Relaxed structures: ZrSn4S10

In a sheet of ZrSn4S10, one S atom in 20 (site 2 of 5) was replaced by P or Cl. All runs used one cell of 30 atoms, in which the atoms and the in-plane lattice relaxed.

A sheet of ZrSn4S10, relaxed in r2SCAN:
30
Lattice="16.0831 -0.002 0 -0.8376 7.2951 0 0 0 16.0154" pbc="T T F"
S 1.089 0.125 6.51
S 13.776 1.581 6.507
S 0.671 3.773 6.51
S 13.357 5.228 6.507
S 7.452 0.855 6.604
S 4.088 2.317 6.575
S 10.399 3.043 6.555
S 7.034 4.502 6.604
S 3.669 5.964 6.575
S 9.98 6.69 6.555
Sn -0.175 1.828 7.944
Sn -0.594 5.475 7.944
Zr 3.226 0.37 8.008
Sn 9.585 1.1 8.041
Sn 12.531 3.286 7.974
Zr 2.807 4.018 8.008
Sn 9.166 4.748 8.041
Sn 12.113 6.934 7.974
Sn 6.209 2.56 8.072
Sn 5.79 6.208 8.072
S 1.945 2.071 9.44
S 14.664 3.531 9.412
S 1.527 5.719 9.44
S 14.245 7.179 9.412
S 5.363 0.615 9.505
S 11.718 1.343 9.46
S 8.341 2.805 9.508
S 4.944 4.263 9.505
S 11.299 4.991 9.46
S 7.922 6.453 9.508

A sheet of ZrSn4S10, relaxed in PBEsol:
30
Lattice="15.9543 -0.0015 0 -0.8306 7.2348 0 0 0 16.0154" pbc="T T F"
S 1.097 0.126 6.494
S 13.667 1.568 6.489
S 10.31 3.018 6.544
S 0.681 3.743 6.494
S 13.252 5.185 6.489
S 9.895 6.636 6.544
S 7.382 0.847 6.599
S 4.04 2.296 6.568
S 6.967 4.464 6.599
S 3.625 5.913 6.568
Sn -0.165 1.813 7.934
Sn -0.58 5.431 7.934
Zr 3.2 0.367 8.008
Sn 9.506 1.091 8.046
Sn 12.434 3.259 7.97
Zr 2.785 3.985 8.008
Sn 9.09 4.709 8.046
Sn 12.018 6.877 7.97
Sn 6.15 2.539 8.081
Sn 5.734 6.156 8.081
S 1.945 2.056 9.447
S 14.557 3.504 9.416
S 1.53 5.673 9.447
S 14.142 7.121 9.416
S 5.304 0.609 9.521
S 11.629 1.332 9.472
S 8.272 2.783 9.526
S 4.888 4.226 9.521
S 11.214 4.95 9.472
S 7.857 6.4 9.526

P substituting for S (site 2 of 5) in a sheet of ZrSn4S10, 1 in 20, spin-polarized, relaxed in r2SCAN:
30
Lattice="16.1656 0.0103 0 -0.8363 7.3369 0 0 0 16.0154" pbc="T T F"
S 1.104 0.133 6.499
S 13.854 1.595 6.497
S 0.686 3.793 6.5
S 13.431 5.269 6.5
S 7.483 0.85 6.635
S 4.096 2.332 6.572
S 10.485 3.064 6.569
S 7.056 4.545 6.627
S 3.677 5.997 6.59
S 10.043 6.738 6.576
Sn -0.167 1.844 7.925
Sn -0.591 5.507 7.917
Zr 3.234 0.36 8.016
Sn 12.611 3.312 7.97
Zr 2.816 4.056 8.028
Sn 12.22 6.99 7.981
Sn 9.674 1.081 8.069
Sn 6.144 2.57 8.068
Sn 9.246 4.82 8.064
Sn 5.822 6.247 8.093
S 1.958 2.085 9.433
P 8.357 2.825 9.402
S 14.749 3.571 9.388
S 1.511 5.752 9.433
S 14.352 7.239 9.393
S 5.34 0.59 9.516
S 11.831 1.352 9.459
S 4.915 4.315 9.523
S 11.414 5.048 9.458
S 7.966 6.497 9.53

P substituting for S (site 2 of 5) in a sheet of ZrSn4S10, 1 in 20, spin-polarized, relaxed in PBEsol (doubtful):
30
Lattice="16.0268 0.0212 0 -0.8241 7.1901 0 0 0 16.0154" pbc="T T F"
S 1.141 0.134 6.504
S 13.743 1.571 6.455
S 10.41 3.023 6.45
S 0.729 3.723 6.506
S 13.331 5.186 6.457
S 9.943 6.607 6.529
S 7.394 0.815 6.574
S 4.076 2.288 6.613
S 6.98 4.474 6.58
S 3.636 5.878 6.615
Sn -0.159 1.804 7.91
Sn 12.506 3.258 7.931
Sn -0.572 5.398 7.913
Sn 9.547 1.132 7.986
Sn 9.149 4.664 7.995
Sn 12.096 6.856 7.955
Zr 3.226 0.362 8.087
Sn 6.151 2.525 8.092
Zr 2.817 3.972 8.093
Sn 5.771 6.126 8.105
S 11.688 1.345 9.436
S 14.618 3.5 9.39
S 11.289 4.934 9.44
S 14.219 7.104 9.396
S 1.939 2.043 9.483
S 1.493 5.634 9.481
S 7.911 6.379 9.535
S 5.311 0.575 9.57
P 8.27 2.777 9.576
S 4.892 4.238 9.573

Cl substituting for S (site 2 of 5) in a sheet of ZrSn4S10, 1 in 20, spin-polarized, relaxed in r2SCAN:
30
Lattice="16.2438 -0.0045 0 -0.847 7.2889 0 0 0 16.0154" pbc="T T F"
S 10.15 6.687 6.437
S 13.929 1.587 6.524
S 4.01 2.305 6.544
S 10.497 3.037 6.549
S 13.5 5.217 6.516
S 1.123 0.119 6.591
S 7.599 0.905 6.59
S 0.704 3.772 6.584
S 7.178 4.485 6.589
S 3.698 5.964 6.643
Sn 9.748 1.03 7.92
Sn 6.087 2.543 7.892
Sn 9.305 4.819 7.922
Sn -0.163 1.828 8.019
Sn 12.683 3.278 7.976
Sn -0.602 5.461 8.004
Sn 5.834 6.209 8.05
Sn 12.279 6.928 7.958
Zr 3.232 0.356 8.103
Zr 2.806 4.027 8.098
S 11.783 1.324 9.414
S 11.361 4.984 9.411
S 8.056 6.447 9.444
S 5.426 0.658 9.484
S 1.95 2.068 9.513
Cl 8.51 2.807 9.54
S 14.739 3.508 9.465
S 5.013 4.232 9.481
S 1.508 5.71 9.513
S 14.318 7.151 9.458
